Relaxed structures: PtNi3GeSi3

Biaxial strain was applied to PtNi3GeSi3 in the (010) plane. Positive strain is tensile. Indices refer to the conventional cell of the ordered crystal (Pm). The atoms and the rest of the lattice relaxed, so that the only stress is the imposed one.

PtNi3GeSi3 (Pm), -1% biaxial strain in the (010) plane, relaxed in PBE (VASP):
{"group": "Pm", "cell": {"a": 5.289, "b": 3.489, "c": 5.779, "beta": 90.33}, "sites": [["Ge", "1b", 0.307, 0.5, 0.9287], ["Ni", "1a", 0.9992, 0, 0.8094], ["Ni", "1b", 0.4995, 0.5, 0.3064], ["Ni", "1b", 0.9847, 0.5, 0.199], ["Pt", "1a", 0.5115, 0, 0.6787], ["Si", "1a", 0.1739, 0, 0.4049], ["Si", "1a", 0.6916, 0, 0.0966], ["Si", "1b", 0.8328, 0.5, 0.5764]]}

PtNi3GeSi3 (Pm), +1% biaxial strain in the (010) plane, relaxed in PBE (VASP):
{"group": "Pm", "cell": {"a": 5.396, "b": 3.405, "c": 5.895, "beta": 90.33}, "sites": [["Ge", "1b", 0.3052, 0.5, 0.9343], ["Ni", "1a", 0.9968, 0, 0.8081], ["Ni", "1b", 0.502, 0.5, 0.3049], ["Ni", "1b", 0.9858, 0.5, 0.2], ["Pt", "1a", 0.5107, 0, 0.6795], ["Si", "1a", 0.1759, 0, 0.412], ["Si", "1a", 0.6926, 0, 0.0902], ["Si", "1b", 0.831, 0.5, 0.5711]]}

PtNi3GeSi3 (Pm), +2% biaxial strain in the (010) plane, relaxed in PBE (VASP):
{"group": "Pm", "cell": {"a": 5.449, "b": 3.356, "c": 5.954, "beta": 90.33}, "sites": [["Ge", "1b", 0.3043, 0.5, 0.9372], ["Ni", "1a", 0.9956, 0, 0.8075], ["Ni", "1b", 0.5033, 0.5, 0.3041], ["Ni", "1b", 0.9861, 0.5, 0.2006], ["Pt", "1a", 0.5106, 0, 0.6798], ["Si", "1a", 0.177, 0, 0.4154], ["Si", "1a", 0.6928, 0, 0.0867], ["Si", "1b", 0.8304, 0.5, 0.5687]]}

PtNi3GeSi3 (Pm), +2% biaxial strain in the (010) plane, other dimensions held, relaxed in PBE (VASP):
{"group": "Pm", "cell": {"a": 5.449, "b": 3.446, "c": 5.954, "beta": 90.33}, "sites": [["Ge", "1b", 0.3043, 0.5, 0.9336], ["Ni", "1a", 0.9951, 0, 0.8063], ["Ni", "1b", 0.504, 0.5, 0.3033], ["Ni", "1b", 0.9876, 0.5, 0.2025], ["Pt", "1a", 0.5095, 0, 0.68], ["Si", "1a", 0.177, 0, 0.4129], ["Si", "1a", 0.6945, 0, 0.09], ["Si", "1b", 0.8281, 0.5, 0.5714]]}
